Crystal record: Ti8Ta4Co3Ni (I4/mmm)

This crystal was built from Ti2TaFe (P4/mmm) by replacing Fe by Ni, then replacing 75% of the Ni by Co in an ordered pattern.

VASP relaxed the cell in r2SCAN, with PBE PAW potentials (Ti_sv, Co, Ni, Ta_pv), a 450 eV cutoff, Gaussian smearing of 0.1 eV. A copy was also relaxed with PBEsol (VASP) and the machine-learned potential MACE-MPA-0.

Computing times, on virtual CPUs of a shared Intel Xeon server
Method | k-points | One run
r2SCAN (VASP) | 6×6×6 | not given
r2SCAN (GPAW) | 6×6×6 | 21 min on 8 CPUs
PBEsol (VASP) | 6×6×6 | not given
MACE-MPA-0 | n/a | under 1 s on 1 CPU
One run is the wall time to compute the 16-atom cell from scratch, at fixed geometry with those k-points, plus any analysis of its bands, orbitals and charges, which differs between methods.

The properties listed below are for a state with no moment on Co or Ni. The density of states is a broadened average over interpolated bands, and can be 20% or more from the value at the Fermi level itself.

The crystal is tetragonal (I4/mmm). Its primitive cell in POSCAR format:
Ti8Ta4Co3Ni
1.0
0 6.0022 0
-6.0022 0 0
3.0011 3.0011 6.7787
Ti Co Ni Ta
8 3 1 4
Direct
0.8602 0.1428 0.2826
0.8602 0.6398 0.2826
0.3572 0.1428 0.2826
0.3572 0.6398 0.2826
0.6428 0.3602 0.7174
0.6428 0.8572 0.7174
0.1398 0.3602 0.7174
0.1398 0.8572 0.7174
0 0 0.5
0 0.5 0.5
0.5 0.5 0.5
0.5 0 0.5
0.25 0.75 0
0.2505 0.2495 0.9991
0.7495 0.7505 0.0009
0.75 0.25 0

Property | r2SCAN | PBEsol | MACE-MPA-0
Formation energy (eV/atom) | −0.145 | −0.196 | −0.184
Volume per atom (Å³) | 15.26 | 14.83 | 15.38
Bulk modulus (GPa) | n/a | n/a | 158
Density of states within 0.4 eV of E_F (states/eV per atom) | 0.94 | 0.98 | n/a

It has no band gap in r2SCAN, and the states at the Fermi level are mainly Ti d and Co d.

At 0 K, MACE-MPA-0 finds no imaginary vibration in a supercell of 64 atoms.